Relaxed structures: SnSi3C4

Films of SnSi3C4 with (11-20) faces were cut to different thicknesses. Each has the bulk's composition, and bare surfaces. Indices refer to the conventional cell of the ordered crystal (P3m1). The in-plane lattice was held at the bulk's, and all atoms relaxed.

SnSi3C4 (P3m1), relaxed in PBE (GPAW):
{"group": "P3m1", "cell": {"a": 3.222, "c": 10.609}, "sites": [["C", "1a", 0, 0, 0.524], ["C", "1a", 0, 0, 0.9948], ["C", "1b", "1/3", "2/3", 0.2295], ["C", "1c", "2/3", "1/3", 0.7564], ["Si", "1a", 0, 0, 0.1741], ["Si", "1a", 0, 0, 0.6989], ["Si", "1c", "2/3", "1/3", 0.9362], ["Sn", "1b", "1/3", "2/3", 0.4381]]}

The (11-20) surface of SnSi3C4 (P3m1), 4.8 Å film, relaxed in PBE (GPAW):
24
Lattice="10.6091 0 0 0 5.581 0 0 0 16.2222" pbc="T T F"
C 5.068 2.864 6.207
Sn 5.953 0.918 6.293
C 0.003 2.828 6.593
C 8.055 1.008 6.661
Si 3.342 2.979 6.702
C 2.519 4.598 6.668
Si 8.841 2.61 6.809
Si 0.758 4.459 6.795
C 0.002 0.048 8.111
Si 3.235 0.04 8.111
C 5.101 0.035 8.111
Si 8.695 0.018 8.111
Si 0.685 1.86 8.111
C 2.602 1.854 8.111
Sn 5.899 3.636 8.111
C 8.082 3.791 8.111
Si 8.841 2.61 9.413
Si 0.758 4.459 9.427
Si 3.342 2.979 9.52
C 8.055 1.008 9.561
C 0.003 2.828 9.63
C 2.519 4.598 9.554
Sn 5.953 0.918 9.929
C 5.068 2.864 10.015

The (11-20) surface of SnSi3C4 (P3m1), 6.4 Å film, relaxed in PBE (GPAW):
32
Lattice="10.6091 0 0 0 5.581 0 0 0 17.8333" pbc="T T F"
C 5.032 2.9 6.088
Sn 5.981 1.026 6.38
C 0.009 2.809 6.604
C 8.039 1.02 6.693
Si 3.331 2.955 6.736
C 2.506 4.559 6.745
Si 8.865 2.609 6.835
Si 0.756 4.418 6.925
Si 0.695 1.842 8.042
Sn 5.939 3.673 7.964
C 0.019 0.03 8.144
Si 3.224 0.018 8.094
C 5.086 0.02 8.051
Si 8.711 0.006 8.084
C 2.615 1.837 8.077
C 8.111 3.764 8.081
C 0.019 2.82 9.689
Si 3.224 2.808 9.739
Si 8.711 2.797 9.749
C 8.111 0.974 9.753
C 5.086 2.811 9.782
Si 0.695 4.633 9.791
C 2.615 4.628 9.756
Sn 5.939 0.883 9.87
Si 0.756 1.627 10.908
Si 8.865 5.399 10.998
Si 3.331 0.165 11.097
C 2.506 1.768 11.089
C 8.039 3.81 11.14
C 0.009 0.018 11.229
Sn 5.981 3.817 11.453
C 5.032 0.109 11.745

The (11-20) surface of SnSi3C4 (P3m1), 8.1 Å film, relaxed in PBE (GPAW):
40
Lattice="10.6091 0 0 0 5.581 0 0 0 19.4444" pbc="T T F"
C 5.004 2.888 6.04
Sn 5.982 1.025 6.309
C 0.012 2.799 6.623
C 8.027 1.02 6.696
Si 3.319 2.956 6.735
C 2.494 4.56 6.729
Si 8.873 2.595 6.85
Si 0.755 4.414 6.922
Sn 5.927 3.667 7.919
C 5.077 0.013 7.97
Si 3.214 0.007 8.104
Si 8.712 0.019 8.113
C 2.612 1.839 8.122
Si 0.69 1.861 8.104
C 8.116 3.764 8.117
C 0.017 0.038 8.154
Sn 5.972 0.888 9.722
C 8.165 0.929 9.722
C 0.075 2.788 9.722
Si 3.237 2.821 9.722
C 5.104 2.815 9.722
Si 8.747 2.782 9.722
Si 0.698 4.655 9.722
C 2.634 4.687 9.722
C 0.017 0.038 11.29
Si 3.214 0.007 11.341
Si 8.712 0.019 11.332
C 2.612 1.839 11.323
Si 0.69 1.861 11.34
C 8.116 3.764 11.327
C 5.077 0.013 11.474
Sn 5.927 3.667 11.525
Si 0.755 4.414 12.523
Si 8.873 2.595 12.595
C 8.027 1.02 12.748
Si 3.319 2.956 12.709
C 2.494 4.56 12.715
C 0.012 2.799 12.822
Sn 5.982 1.025 13.136
C 5.004 2.888 13.404
